Relaxed structures: CaInF6

In CaInF6, every F atom was replaced by Cl or Br. Each began in the structure of CaInF6, and the atoms and the lattice relaxed within its symmetry.

CaInF6 (Fm-3m), relaxed in PBEsol (GPAW):
{"group": "Fm-3m", "cell": {"a": 8.612}, "sites": [["Ca", "4a", 0, 0, 0], ["F", "24e", 0, 0, 0.2595], ["In", "4b", 0, 0, 0.5]]}

CaInF6 (Fm-3m), relaxed in SCAN+rVV10 (VASP):
{"group": "Fm-3m", "cell": {"a": 8.604}, "sites": [["Ca", "4a", 0, 0, 0], ["F", "24e", 0, 0, 0.2599], ["In", "4b", 0, 0, 0.5]]}

CaInF6 (Fm-3m), relaxed in LDA (SIESTA):
{"group": "Fm-3m", "cell": {"a": 8.485}, "sites": [["Ca", "4a", 0, 0, 0], ["F", "24e", 0, 0, 0.2578], ["In", "4b", 0, 0, 0.5]]}

CaInCl6 (Fm-3m), unstable to distortion according to a learned potential, relaxed in PBEsol (GPAW):
{"group": "Fm-3m", "cell": {"a": 10.359}, "sites": [["Ca", "4a", 0, 0, 0], ["Cl", "24e", 0, 0, 0.2593], ["In", "4b", 0, 0, 0.5]]}

CaInCl6 (Fm-3m), unstable to distortion according to a learned potential, relaxed in SCAN+rVV10 (VASP):
{"group": "Fm-3m", "cell": {"a": 10.373}, "sites": [["Ca", "4a", 0, 0, 0], ["Cl", "24e", 0, 0, 0.2596], ["In", "4b", 0, 0, 0.5]]}

CaInCl6 (Fm-3m), unstable to distortion according to a learned potential, relaxed in LDA (SIESTA):
{"group": "Fm-3m", "cell": {"a": 10.206}, "sites": [["Ca", "4a", 0, 0, 0], ["Cl", "24e", 0, 0, 0.2569], ["In", "4b", 0, 0, 0.5]]}

CaInBr6 (Fm-3m), unstable to distortion according to a learned potential, relaxed in PBEsol (GPAW):
{"group": "Fm-3m", "cell": {"a": 10.966}, "sites": [["Br", "24e", 0, 0, 0.2584], ["Ca", "4a", 0, 0, 0], ["In", "4b", 0, 0, 0.5]]}

CaInBr6 (Fm-3m), unstable to distortion according to a learned potential, relaxed in SCAN+rVV10 (VASP):
{"group": "Fm-3m", "cell": {"a": 10.987}, "sites": [["Br", "24e", 0, 0, 0.2588], ["Ca", "4a", 0, 0, 0], ["In", "4b", 0, 0, 0.5]]}

CaInBr6 (Fm-3m), unstable to distortion according to a learned potential, relaxed in LDA (SIESTA):
{"group": "Fm-3m", "cell": {"a": 10.792}, "sites": [["Br", "24e", 0, 0, 0.2561], ["Ca", "4a", 0, 0, 0], ["In", "4b", 0, 0, 0.5]]}
